Computed properties of MoCo7 (P-6m2)

This crystal was derived from CrCo7 (P-6m2) by replacing Cr by Mo.

Method
We optimised the atoms and lattice with plane-wave PBEsol in VASP, keeping the symmetry. We then ran the hybrid HSE06 (our DFT code) on the result. For comparison we relaxed it with the machine-learned potential MACE-MPA-0.

Computing times, on virtual CPUs of a shared AMD EPYC server
Method | k-points | One run
PBEsol (VASP) | 8×8×9 | not given
TM (VASP) | 8×8×9 | not given
r2SCAN (our DFT code) | 8×8×9 | 88 s on 1 CPU
HSE06 (our DFT code) | 7×7×7 | 64 s on 12 CPUs
HSEsol (our DFT code) | 7×7×7 | 74 s on 12 CPUs
MACE-MPA-0 | n/a | under 1 s on 1 CPU
PBEsol+DMFT (w2dynamics) | 14×14×14 | not given
One run is the wall time to compute the 8-atom cell from scratch, at fixed geometry with those k-points, plus any analysis of its bands, orbitals and charges, which differs between methods. DMFT's k-points and times are for primitive cells, which can have fewer atoms, and one run covers its bands and all the iterations of its loop.

The anisotropy is the energy with the spins across an axis, as a mean over such directions, less that with them along it. Here that axis is the crystal's main axis of symmetry. It is the spin-orbit part alone, with no dipolar or shape energy, for a perfectly ordered crystal at 0 K, from the magnetic force theorem on a finer k-mesh than the one listed (in the first method, 15×15×16). In tests on 17 metals, PBEsol gave the measured sign for 16, but came within a factor of two for only 10. HSE06 tends to make a metal's bands too wide and its moments too large, so a GGA is often nearer to measurement. The spins were started parallel, and another order may lie lower.

Structure
Hexagonal, P-6m2 (No. 187), with a = 4.990 Å, c = 3.975 Å
Mo 1e (2/3, 1/3, 0)
Co 1b (0, 0, 1/2), 3j (0.1651, 0.3302, 0), 3k (0.0110, 0.5055, 1/2)

Stability
At 0 K, PBEsol in our DFT code finds no imaginary vibration at the zone centre.

Properties
Method | Formation energy (eV/atom) | Spin moment per atom (μB) | Volume per atom (Å³) | Magnetocrystalline anisotropy (positive for an easy axis), in meV/atom
PBEsol | 0.016 | 0.84 | 10.72 | −0.012
HSE06 | n/a | 1.47 | n/a | n/a
MACE-MPA-0 | 0.047 | n/a | 11.33 | n/a

It has no band gap in PBEsol, and the states at the Fermi level are mainly Co d. It has none in HSE06 or HSEsol either. The hybrid HSE06 in the program VASP has no result, as it failed a test of convergence. Dynamical mean-field theory (PBEsol+DMFT in w2dynamics; U = 7.3 eV and J = 0.88 eV on Co d; U = 3.2 eV and J = 0.53 eV on Mo d) describes the paramagnet at 600 K. Such results depend on U and J. The paramagnet is a Fermi liquid. It has a mass enhancement of 1.8 and no large unscreened d moment.